Relaxed structures: Cs5AuAsP

The P and As atoms of Cs5AuAsP were arranged in different patterns on the sites that they share. All patterns used one cell of 16 atoms with 4 of these sites, and the atoms and the lattice relaxed.

Cs5AuAsP (R-3m), R-3m order with 100% unlike pairs, relaxed in PBEsol (VASP):
{"group": "R-3m", "cell": {"a": 6.105, "c": 55.547}, "sites": [["As", "6c", 0, 0, 0.2929], ["Au", "6c", 0, 0, 0.2476], ["Cs", "3a", 0, 0, 0], ["Cs", "3b", 0, 0, 0.5], ["Cs", "6c", 0, 0, 0.0682], ["Cs", "6c", 0, 0, 0.1418], ["Cs", "6c", 0, 0, 0.3581], ["Cs", "6c", 0, 0, 0.4325], ["P", "6c", 0, 0, 0.2051]]}

Cs5AuAsP (R-3m), R-3m order with 100% unlike pairs, relaxed in r2SCAN (VASP):
{"group": "R-3m", "cell": {"a": 6.218, "c": 56.384}, "sites": [["As", "6c", 0, 0, 0.2925], ["Au", "6c", 0, 0, 0.2477], ["Cs", "3a", 0, 0, 0], ["Cs", "3b", 0, 0, 0.5], ["Cs", "6c", 0, 0, 0.0687], ["Cs", "6c", 0, 0, 0.1417], ["Cs", "6c", 0, 0, 0.3582], ["Cs", "6c", 0, 0, 0.4319], ["P", "6c", 0, 0, 0.2055]]}

Cs5AuAsP (R-3m), R-3m order with 0% unlike pairs, relaxed in HSE06 (VASP):
{"group": "R-3m", "cell": {"a": 6.231, "c": 56.688}, "sites": [["As", "6c", 0, 0, 0.0442], ["Au", "3a", 0, 0, 0], ["Au", "3b", 0, 0, 0.5], ["Cs", "6c", 0, 0, 0.1097], ["Cs", "6c", 0, 0, 0.1825], ["Cs", "6c", 0, 0, 0.2499], ["Cs", "6c", 0, 0, 0.3182], ["Cs", "6c", 0, 0, 0.3935], ["P", "6c", 0, 0, 0.4575]]}

Cs5AuAsP (R-3m), R-3m order with 0% unlike pairs, relaxed in PBEsol (VASP):
{"group": "R-3m", "cell": {"a": 6.104, "c": 55.568}, "sites": [["As", "6c", 0, 0, 0.4552], ["Au", "3a", 0, 0, 0], ["Au", "3b", 0, 0, 0.5], ["Cs", "6c", 0, 0, 0.1065], ["Cs", "6c", 0, 0, 0.1819], ["Cs", "6c", 0, 0, 0.2502], ["Cs", "6c", 0, 0, 0.3174], ["Cs", "6c", 0, 0, 0.3903], ["P", "6c", 0, 0, 0.0429]]}

Cs5AuAsP (R-3m), R-3m order with 0% unlike pairs, relaxed in r2SCAN (VASP):
{"group": "R-3m", "cell": {"a": 6.217, "c": 56.398}, "sites": [["As", "6c", 0, 0, 0.0444], ["Au", "3a", 0, 0, 0], ["Au", "3b", 0, 0, 0.5], ["Cs", "6c", 0, 0, 0.1097], ["Cs", "6c", 0, 0, 0.182], ["Cs", "6c", 0, 0, 0.2498], ["Cs", "6c", 0, 0, 0.3187], ["Cs", "6c", 0, 0, 0.3933], ["P", "6c", 0, 0, 0.4574]]}
